Computed properties of In3Al4P3As4 (R3m)

The starting structure is that of AlAs (F-43m), with 3/7 of the Al replaced by In and 3/7 of the As replaced by P in one ordered arrangement.

We optimised the atoms and lattice with plane-wave PBEsol, keeping the symmetry. For comparison we relaxed it with the machine-learned potential PET-OMat-S and r2SCAN.

Computing times, on virtual CPUs of a shared Intel Xeon (Granite Rapids) server
Method | k-points | One run
PBEsol | 7×7×7 | 3.3 min on 2 CPUs
r2SCAN | 7×7×7 | 84 s on 2 CPUs
PET-OMat-S | n/a | under 1 s on 1 CPU
One run is the wall time to compute the 14-atom cell from scratch, at fixed geometry with those k-points, plus any analysis of its bands, orbitals and charges, which differs between methods.

The formation energy's elemental references include orthorhombic P.

data_In3Al4P3As4
_symmetry_space_group_name_H-M 'R3m'
_symmetry_Int_Tables_number 160
_cell_length_a 4.069
_cell_length_b 4.069
_cell_length_c 69.962
_cell_angle_alpha 90
_cell_angle_beta 90
_cell_angle_gamma 120
loop_
_atom_site_label
_atom_site_fract_x
_atom_site_fract_y
_atom_site_fract_z
Al1 0 0 0
Al2 0 0 0.7131
Al3 0 0 0.1423
Al4 0 0 0.5738
P1 0 0 0.3896
P2 0 0 0.2502
P3 0 0 0.9663
As1 0 0 0.678
As2 0 0 0.1074
As3 0 0 0.82
As4 0 0 0.5389
In1 0 0 0.426
In2 0 0 0.8576
In3 0 0 0.2867

At 0 K, PET-OMat-S finds no imaginary vibration at the zone centre.

Property | PBEsol | PET-OMat-S | r2SCAN
Band gap (eV) | 0.84 | n/a | 1.34
Formation energy (eV/atom) | −0.336 | −0.371 | −0.516
Volume per atom (Å³) | 23.88 | 24.72 | 24.06
Bulk modulus (GPa) | n/a | 63 | n/a
Harmonic-mean electron mass (m_e) | 0.085 | n/a | n/a
Harmonic-mean hole mass (m_e) | 0.20 | n/a | 0.26

In PBEsol the gap is direct; the valence edge is mainly As p; the conduction edge is mainly Al s, In s and As s.